Relaxed structures: In2SbBi

Sheets with different numbers of (001) layers were taken from layered In2SbBi, stacked as in the bulk. Each sheet stands free in vacuum, and its atoms and in-plane lattice relaxed.

In2SbBi (P4mm), relaxed in PBE+D3(BJ):
{"group": "P4mm", "cell": {"a": 4.892, "c": 14.275}, "sites": [["Bi", "1a", 0, 0, 0.8662], ["Bi", "1b", 0.5, 0.5, 0.1372], ["Bi", "1b", 0.5, 0.5, 0.7956], ["In", "2c", 0, 0.5, 0.0028], ["In", "2c", 0, 0.5, 0.3364], ["In", "2c", 0, 0.5, 0.6592], ["Sb", "1a", 0, 0, 0.2088], ["Sb", "1a", 0, 0, 0.5337], ["Sb", "1b", 0.5, 0.5, 0.4617]]}

A sheet of In2SbBi (P4mm), 1 layer, relaxed in PBE+D3(BJ):
12
Lattice="4.792 0 0 0 4.792 0 0 0 26.2453" pbc="T T F"
Sb 2.396 2.396 6.331
In 2.396 0 8.099
In 0 2.396 8.099
Sb 0 0 9.976
Bi 2.396 2.396 11.084
In 2.396 0 13.038
In 0 2.396 13.038
Bi 0 0 15.008
Bi 2.396 2.396 16.158
In 2.396 0 18.153
In 0 2.396 18.153
Sb 0 0 19.931

A sheet of In2SbBi (P4mm), 2 layers, relaxed in PBE+D3(BJ):
24
Lattice="4.8336 0 0 0 4.8336 0 0 0 40.5183" pbc="T T F"
Sb 2.417 2.417 6.221
In 2.417 0 7.954
In 0 2.417 7.954
Sb 0 0 9.816
Bi 2.417 2.417 10.904
In 2.417 0 12.839
In 0 2.417 12.839
Bi 0 0 14.796
Bi 2.417 2.417 15.944
In 2.417 0 17.889
In 0 2.417 17.889
Sb 0 0 19.713
Sb 2.417 2.417 20.805
In 2.417 0 22.624
In 0 2.417 22.624
Sb 0 0 24.445
Bi 2.417 2.417 25.593
In 2.417 0 27.524
In 0 2.417 27.524
Bi 0 0 29.479
Bi 2.417 2.417 30.587
In 2.417 0 32.568
In 0 2.417 32.568
Sb 0 0 34.311
